Relaxed structures: InAl2P2As

One point defect at a time was put into InAl2P2As: P vacancy (next to 3 Al and 1 In); As-on-P antisite (next to 3 Al and 1 In); As vacancy. The perfect cell has 24 atoms. Its lattice was held, and the atoms relaxed.

A neutral P vacancy (next to 3 Al and 1 In) in InAl2P2As (P3m1), 24-atom cell, relaxed in PBEsol (VASP):
{"group": "P3m1", "cell": {"a": 8.007, "c": 9.865}, "sites": [["Al", "1a", 0, 0, 0.6559], ["Al", "1c", "2/3", "1/3", 0.3567], ["Al", "3d", 0.1699, 0.3398, 0.3417], ["Al", "3d", 0.5065, 0.0129, 0.6738], ["As", "1c", "2/3", "1/3", 0.1062], ["As", "3d", 0.1899, 0.3797, 0.0882], ["In", "1b", "1/3", "2/3", 0.8786], ["In", "3d", 0.3202, 0.1601, 0.0076], ["P", "1a", 0, 0, 0.4098], ["P", "3d", 0.0041, 0.502, 0.4305], ["P", "3d", 0.3275, 0.1637, 0.7448]]}

A neutral As-on-P antisite (next to 3 Al and 1 In) in InAl2P2As (P3m1), 24-atom cell, relaxed in PBEsol (VASP):
{"group": "P3m1", "cell": {"a": 8.007, "c": 9.865}, "sites": [["Al", "1b", "1/3", "2/3", 0.344], ["Al", "1c", "2/3", "1/3", 0.6605], ["Al", "3d", 0.17, 0.34, 0.6585], ["Al", "3d", 0.3343, 0.1671, 0.3475], ["As", "1a", 0, 0, 0.7344], ["As", "1b", "1/3", "2/3", 0.0975], ["As", "3d", 0.3362, 0.1681, 0.1009], ["In", "1a", 0, 0, 0.9984], ["In", "3d", 0, 0.5, 0.99], ["P", "1c", "2/3", "1/3", 0.4209], ["P", "3d", 0.1673, 0.3345, 0.4182], ["P", "3d", 0.5001, 0.0003, 0.7329]]}

A neutral As vacancy in InAl2P2As (P3m1), 24-atom cell, spin-polarized, relaxed in PBEsol (VASP):
{"group": "P3m1", "cell": {"a": 8.007, "c": 9.865}, "sites": [["Al", "1b", "1/3", "2/3", 0.3797], ["Al", "1c", "2/3", "1/3", 0.6691], ["Al", "3d", 0.1665, 0.333, 0.6594], ["Al", "3d", 0.3406, 0.1703, 0.3365], ["As", "3d", 0.3493, 0.1747, 0.0889], ["In", "1a", 0, 0, 0.0019], ["In", "3d", 0.0595, 0.5298, 0.9973], ["P", "1a", 0, 0, 0.735], ["P", "1c", "2/3", "1/3", 0.4243], ["P", "3d", 0.004, 0.502, 0.7344], ["P", "3d", 0.1644, 0.3287, 0.4137]]}
